FeV2C2 (Pnnm)

The starting structure is that of V2IrB2 (Pnnm), with Ir replaced by Fe, and B replaced by C.

VASP relaxed the atoms and the lattice in PBE, with PBE PAW potentials (C, V_pv, Fe_pv), a 520 eV cutoff, Gaussian smearing of 0.1 eV and 4×3×9 k-points along the computed cell's own vectors. The spins are collinear and spin–orbit coupling is left out, so no moment has an orbital part. An atom's moment is the part within a sphere round it, so the atoms' moments needn't add up to the cell's. In a test, such moments on V to Ni lay typically 0.2 to 0.4 μB from measured ordered moments. In a test, a search of spin orders like the one below ended with antiparallel spins for three in four known antiferromagnets, and with parallel ones for seven in eight ferromagnets.

Computing times, on virtual CPUs of a shared Intel Xeon server
Method | k-points | Work | Runs | Total CPU time
PBE (VASP) | 4×3×9 | 1 cell of 20 atoms, relaxed | 5 | 2.1 h
A total includes any relaxation, mostly from another method's geometry, and further runs for band edges, spin states, other properties or references, whose cells and meshes can differ.

The PBE formation energy is against the pure elements, each relaxed by the same method, and has no fitted corrections. In a test on known compounds, such values lay typically 0.05 eV per atom from measured enthalpies, and over 0.18 in one case of ten. It doesn't show whether the crystal is stable against other compounds.

The crystal is orthorhombic (Pnnm). Its 20-atom cell in fractional coordinates:
a, b, c = 6.999, 8.674, 2.952 Å; α, β, γ = 90°, 90°, 90°
C 0.1582 0.4467 0.5
C 0.8418 0.5533 0.5
C 0.3418 0.9467 0
C 0.6582 0.0533 0
C 0.137 0.2676 0.5
C 0.863 0.7324 0.5
C 0.363 0.7676 0
C 0.637 0.2324 0
V 0.8412 0.1348 0.5
V 0.1588 0.8652 0.5
V 0.6588 0.6348 0
V 0.3412 0.3652 0
V 0.5571 0.8718 0.5
V 0.4429 0.1282 0.5
V 0.9429 0.3718 0
V 0.0571 0.6282 0
Fe 0.6357 0.3892 0.5
Fe 0.3643 0.6108 0.5
Fe 0.8643 0.8892 0
Fe 0.1357 0.1108 0

Spin moments in μB, in the same order of atoms:
PBE: 0.00 0.00 0.00 0.00 0.00 0.00 0.00 0.00 −0.05 −0.05 −0.05 −0.05 0.02 0.02 0.02 0.02 1.00 1.00 1.00 1.00

Property | Method and value
Net spin moment of the 20-atom cell | PBE gives 3.86 μB
Formation energy | PBE gives −0.114 eV/atom
Volume | PBE gives 8.96 Å³ per atom

In PBE the state given has parallel spins, and no gap or one of under 0.1 eV. Its spins started with sizes of 2.5 μB on V and 3 μB on Fe. The crystal was first relaxed from a start with parallel spins, and two other patterns of signs were then tried at that geometry. The first state is the one given. The nearest other had antiparallel spins that cancel, and lay 6 meV per atom of Fe above it. So small a difference leaves the true order open. The relaxation kept the symmetry of the atoms and their starting spins. Any distortions of under 0.02 Å were then averaged out.